Trigonal ScGaP2 from first principles

This crystal was derived from GaN (P63mc) by making a 2 + 2 superlattice of Ga and Sc (0001) planes, then replacing N by P.

The geometry is from PBEsol (VASP, 520 eV cutoff) under symmetry constraints. Single-point runs followed with the hybrid HSE06 (PySCF). Values from the machine-learned potential PET-OMAD-S+D3(BJ) follow a separate relaxation.

Computing times, on virtual CPUs of a shared server
Method | k-points | One run
PBEsol (VASP) | 7×7×2 | not given
rSCAN (GPAW) | 7×7×2 | 11 min on 2 CPUs
HSE06 (PySCF) | 4×4×1 | not given
PET-OMAD-S+D3(BJ) | n/a | under 1 s on 1 CPU
One run is the wall time to compute the 8-atom cell from scratch, at fixed geometry with those k-points, plus any analysis of its bands, orbitals and charges, which differs between methods.

The HSE06 k-mesh misses a band edge, which was reached by a step of 0.18 eV along the PBEsol bands. The formation energy's elemental references include orthorhombic P.

The crystal is trigonal (P3m1). Its primitive cell in extended XYZ format, in Å:
8
Lattice="1.9752 0 3.4211 1.9752 0 -3.4211 0 13.4254 0" pbc="T T T"
P 1.975 5.832 -1.14
P 1.975 12.587 -1.14
P 1.975 2.26 1.14
P 1.975 9.433 1.14
Sc 1.975 3.28 -1.14
Sc 1.975 6.848 1.14
Ga 1.975 10.205 -1.14
Ga 1.975 13.326 1.14

Sc has 4 P at 2.50 to 2.59 Å; Ga has 4 P at 2.36 to 2.41 Å.

Band gap (eV): PBEsol gives 0.93, HSE06 gives 1.65
Formation energy (eV/atom): PBEsol gives −0.606, PET-OMAD-S+D3(BJ) gives −0.570
Volume per atom (Å³): PBEsol gives 22.68, PET-OMAD-S+D3(BJ) gives 22.02
Harmonic-mean hole mass (m_e): PBEsol gives 0.32
Mean electronic permittivity: PBEsol gives 10.32
Highest TO phonon at Γ (cm⁻¹): PBEsol gives 383, PET-OMAD-S+D3(BJ) gives 398

In PBEsol the gap is indirect; the valence edge is mainly P p; the conduction edge is mainly Sc d.

At 0 K, PBEsol finds a vibration that is very soft or unstable.